Relaxed structures: CaPtGe

In CaPtGe, one Pt atom in 8 was replaced by Al, Ni or Zn. All runs used one cell of 24 atoms, in which the atoms and the lattice relaxed.

CaPtGe (Imm2), relaxed in PBEsol:
{"group": "Imm2", "cell": {"a": 4.318, "b": 7.242, "c": 7.422}, "sites": [["Ca", "2a", 0, 0, 0.1007], ["Ca", "2b", 0, 0.5, 0.9994], ["Ge", "4d", 0, 0.1874, 0.7137], ["Pt", "4d", 0, 0.2965, 0.3874]]}

Al substituting for Pt in CaPtGe (Imm2), 1 in 8, relaxed in r2SCAN:
24
Lattice="-4.3811 -7.2327 -0.0354 -4.3811 7.2327 0.0354 4.3811 -0.036 -7.5555" pbc="T T T"
Ca 0 -0.061 -7.531
Pt -2.178 -2.127 -6.713
Pt 2.178 -2.127 -6.713
Pt -2.18 2.067 -6.666
Pt 2.18 2.067 -6.666
Ge 0 -5.029 -5.446
Ge 0 -2.334 -5.403
Ge 0 2.248 -5.394
Ge 0 5.011 -5.392
Ca -2.058 -0.072 -4.564
Ca 2.058 -0.072 -4.564
Ca -2.221 -3.613 -3.854
Ca -2.16 3.62 -3.818
Pt -4.381 -1.372 -2.984
Pt 0 -1.58 -2.907
Al -4.381 1.161 -2.911
Pt 0 1.563 -2.896
Ge -6.568 -1.345 -1.638
Ge -2.195 -1.345 -1.638
Ge -6.61 1.406 -1.574
Ge -2.152 1.406 -1.574
Ca -4.381 -3.586 -0.727
Ca -4.381 3.665 -0.641
Ca 0 0.006 -0.024

Al substituting for Pt in CaPtGe (Imm2), 1 in 8, relaxed in PBEsol:
24
Lattice="-4.3613 -7.1594 -0.0348 -4.3613 7.1594 0.0348 4.3613 -0.0353 -7.5023" pbc="T T T"
Ca 0 -0.058 -7.478
Pt -2.169 -2.128 -6.667
Pt 2.169 -2.128 -6.667
Pt -2.17 2.071 -6.618
Pt 2.17 2.071 -6.618
Ge 0 -4.978 -5.412
Ge 0 -2.303 -5.361
Ge 0 2.222 -5.35
Ge 0 4.957 -5.351
Ca -2.06 -0.07 -4.541
Ca 2.06 -0.07 -4.541
Ca -2.209 -3.579 -3.82
Ca -2.153 3.581 -3.785
Pt -4.361 -1.37 -2.959
Pt 0 -1.534 -2.89
Al -4.361 1.162 -2.892
Pt 0 1.511 -2.877
Ge -6.537 -1.332 -1.624
Ge -2.186 -1.332 -1.624
Ge -6.584 1.396 -1.555
Ge -2.139 1.396 -1.555
Ca -4.361 -3.548 -0.737
Ca -4.361 3.628 -0.652
Ca 0 0.003 -0.019

Ni substituting for Pt in CaPtGe (Imm2), 1 in 8, relaxed in r2SCAN:
24
Lattice="-4.3165 -7.3021 -0.0158 -4.3165 7.3021 0.0158 4.3165 -0.0161 -7.4496" pbc="T T T"
Ca 0 -0.02 -7.435
Pt -2.152 -2.147 -6.621
Pt 2.152 -2.147 -6.621
Pt -2.169 2.113 -6.606
Pt 2.169 2.113 -6.606
Ge 0 -2.32 -5.314
Ge 0 2.269 -5.318
Ge 0 5.024 -5.319
Ge 0 -5.08 -5.238
Ca -2.154 -0.009 -4.458
Ca 2.154 -0.009 -4.458
Ca -2.172 -3.655 -3.736
Ca -2.144 3.647 -3.72
Pt -4.317 -1.48 -2.906
Pt 0 -1.522 -2.881
Ni -4.317 1.426 -2.874
Pt 0 1.512 -2.865
Ge -6.466 -1.356 -1.607
Ge -2.167 -1.356 -1.607
Ge -6.396 1.39 -1.64
Ge -2.237 1.39 -1.64
Ca -4.317 -3.662 -0.729
Ca -4.316 3.649 -0.728
Ca -4.317 -7.267 -0.035

Ni substituting for Pt in CaPtGe (Imm2), 1 in 8, relaxed in PBEsol:
24
Lattice="-4.3046 -7.2225 -0.0116 -4.3046 7.2225 0.0116 4.3046 -0.0117 -7.385" pbc="T T T"
Ca 0 -0.015 -7.364
Pt -2.147 -2.149 -6.562
Pt 2.147 -2.149 -6.562
Pt -2.165 2.12 -6.55
Pt 2.165 2.12 -6.55
Ge 0 -2.296 -5.263
Ge 0 2.249 -5.267
Ge 0 4.972 -5.269
Ge 0 -5.022 -5.183
Ca -2.15 -0.004 -4.436
Ca 2.15 -0.004 -4.436
Ca -2.166 -3.612 -3.695
Ca -2.138 3.611 -3.683
Pt 0 -1.476 -2.858
Pt -4.305 -1.427 -2.876
Ni -4.305 1.384 -2.849
Pt 0 1.467 -2.839
Ge -6.451 -1.34 -1.587
Ge -2.158 -1.34 -1.587
Ge -6.379 1.373 -1.622
Ge -2.23 1.373 -1.622
Ca -4.305 -3.621 -0.742
Ca -4.305 3.607 -0.745
Ca -4.305 -7.188 -0.02

Zn substituting for Pt in CaPtGe (Imm2), 1 in 8, relaxed in r2SCAN:
24
Lattice="-4.3659 -7.2361 -0.0183 -4.3659 7.2361 0.0183 4.3659 -0.0187 -7.5306" pbc="T T T"
Pt -2.175 -2.108 -6.683
Pt 2.175 -2.108 -6.683
Pt -2.177 2.076 -6.664
Pt 2.177 2.076 -6.664
Ge 0 -5 -5.421
Ge 0 -2.297 -5.378
Ge 0 2.237 -5.38
Ge 0 5.011 -5.377
Ca -2.116 -0.039 -4.516
Ca 2.116 -0.039 -4.516
Ca -2.21 -3.613 -3.821
Ca -2.156 3.623 -3.803
Pt 0 -1.561 -2.898
Pt -4.366 -1.453 -2.947
Zn -4.366 1.313 -2.902
Pt 0 1.539 -2.898
Ge -6.544 -1.349 -1.628
Ge -2.188 -1.349 -1.628
Ge -6.577 1.391 -1.596
Ge -2.155 1.391 -1.596
Ca -4.366 -3.594 -0.726
Ca -4.366 3.657 -0.66
Ca -4.366 -0.013 -0.005
Ca 0 0.002 -0.015

Zn substituting for Pt in CaPtGe (Imm2), 1 in 8, relaxed in PBEsol:
24
Lattice="-4.347 -7.1604 -0.0173 -4.347 7.1604 0.0173 4.347 -0.0176 -7.4774" pbc="T T T"
Pt -2.167 -2.112 -6.637
Pt 2.167 -2.112 -6.637
Pt -2.168 2.08 -6.616
Pt 2.168 2.08 -6.616
Ge 0 -4.948 -5.379
Ge 0 -2.267 -5.336
Ge 0 2.214 -5.336
Ge 0 4.954 -5.337
Ca -2.115 -0.037 -4.496
Ca 2.115 -0.037 -4.496
Ca -2.197 -3.576 -3.787
Ca -2.15 3.584 -3.77
Pt 0 -1.512 -2.881
Pt -4.347 -1.43 -2.925
Zn -4.347 1.293 -2.882
Pt 0 1.492 -2.877
Ge -6.515 -1.336 -1.612
Ge -2.179 -1.336 -1.612
Ge -6.549 1.379 -1.578
Ge -2.145 1.379 -1.578
Ca -4.347 -3.557 -0.735
Ca -4.347 3.618 -0.674
Ca -4.347 -0.012 -0.003
Ca 0 0.001 -0.01
